Relaxed structures: Au2ScGaO4

In Au2ScGaO4, every O atom was replaced by S or Se. Each began in the structure of Au2ScGaO4, and the atoms and the lattice relaxed within its symmetry.

Au2ScGaO4 (P-3m1), relaxed in PBE:
{"group": "P-3m1", "cell": {"a": 3.156, "c": 12.35}, "sites": [["Au", "2d", "1/3", "2/3", 0.7475], ["Ga", "1b", 0, 0, 0.5], ["O", "2d", "1/3", "2/3", 0.578], ["O", "2d", "1/3", "2/3", 0.9151], ["Sc", "1a", 0, 0, 0]]}
